Relaxed structures: In4Sn5

In In4Sn5, one Sn atom in 15 (next to 8 In and 4 Sn) was replaced by Ga or Pb. All runs used one cell of 27 atoms, in which the atoms and the lattice relaxed.

In4Sn5 (I4/mmm), relaxed in r2SCAN:
{"group": "I4/mmm", "cell": {"a": 10.033, "c": 4.824}, "sites": [["In", "8h", 0.1654, 0.1654, 0.5], ["Sn", "2a", 0, 0, 0], ["Sn", "8i", 0, 0.3342, 0]]}

In4Sn5 (I4/mmm), relaxed in PBEsol:
{"group": "I4/mmm", "cell": {"a": 9.935, "c": 4.775}, "sites": [["In", "8h", 0.1656, 0.1656, 0.5], ["Sn", "2a", 0, 0, 0], ["Sn", "8i", 0, 0.3337, 0]]}

In4Sn5 (I4/mmm), relaxed in r2SCAN+rVV10:
{"group": "I4/mmm", "cell": {"a": 9.962, "c": 4.802}, "sites": [["In", "8h", 0.1655, 0.1655, 0.5], ["Sn", "2a", 0, 0, 0], ["Sn", "8i", 0, 0.3337, 0]]}

Ga substituting for Sn (next to 8 In and 4 Sn) in In4Sn5 (I4/mmm), 1 in 15, relaxed in r2SCAN:
{"group": "I4/mmm", "cell": {"a": 10.082, "c": 14.16}, "sites": [["Ga", "2a", 0, 0, 0], ["In", "8h", 0.1649, 0.1649, 0.5], ["In", "16m", 0.1629, 0.1629, 0.163], ["Sn", "4e", 0, 0, 0.3323], ["Sn", "8i", 0, 0.3326, 0], ["Sn", "16n", 0, 0.3331, 0.3325]]}

Ga substituting for Sn (next to 8 In and 4 Sn) in In4Sn5 (I4/mmm), 1 in 15, relaxed in PBEsol:
{"group": "I4/mmm", "cell": {"a": 9.983, "c": 14.027}, "sites": [["Ga", "2a", 0, 0, 0], ["In", "8h", 0.1654, 0.1654, 0.5], ["In", "16m", 0.1633, 0.1633, 0.1641], ["Sn", "4e", 0, 0, 0.333], ["Sn", "8i", 0, 0.331, 0], ["Sn", "16n", 0, 0.3334, 0.3331]]}

Ga substituting for Sn (next to 8 In and 4 Sn) in In4Sn5 (I4/mmm), 1 in 15, relaxed in r2SCAN+rVV10:
{"group": "I4/mmm", "cell": {"a": 10.014, "c": 14.08}, "sites": [["Ga", "2a", 0, 0, 0], ["In", "8h", 0.1651, 0.1651, 0.5], ["In", "16m", 0.1629, 0.1629, 0.1635], ["Sn", "4e", 0, 0, 0.3329], ["Sn", "8i", 0, 0.331, 0], ["Sn", "16n", 0, 0.3329, 0.3328]]}

Pb substituting for Sn (next to 8 In and 4 Sn) in In4Sn5 (I4/mmm), 1 in 15, relaxed in r2SCAN:
{"group": "I4/mmm", "cell": {"a": 10.066, "c": 14.467}, "sites": [["In", "8h", 0.166, 0.166, 0.5], ["In", "16m", 0.166, 0.166, 0.1688], ["Pb", "2a", 0, 0, 0], ["Sn", "4e", 0, 0, 0.3358], ["Sn", "8i", 0, 0.3373, 0], ["Sn", "16n", 0, 0.334, 0.3338]]}

Pb substituting for Sn (next to 8 In and 4 Sn) in In4Sn5 (I4/mmm), 1 in 15, relaxed in PBEsol:
{"group": "I4/mmm", "cell": {"a": 9.97, "c": 14.302}, "sites": [["In", "8h", 0.1658, 0.1658, 0.5], ["In", "16m", 0.1664, 0.1664, 0.168], ["Pb", "2a", 0, 0, 0], ["Sn", "4e", 0, 0, 0.3343], ["Sn", "8i", 0, 0.3364, 0], ["Sn", "16n", 0, 0.3336, 0.3336]]}

Pb substituting for Sn (next to 8 In and 4 Sn) in In4Sn5 (I4/mmm), 1 in 15, relaxed in r2SCAN+rVV10:
{"group": "I4/mmm", "cell": {"a": 9.993, "c": 14.403}, "sites": [["In", "8h", 0.166, 0.166, 0.5], ["In", "16m", 0.1661, 0.1661, 0.1685], ["Pb", "2a", 0, 0, 0], ["Sn", "4e", 0, 0, 0.3354], ["Sn", "8i", 0, 0.3366, 0], ["Sn", "16n", 0, 0.3335, 0.3337]]}
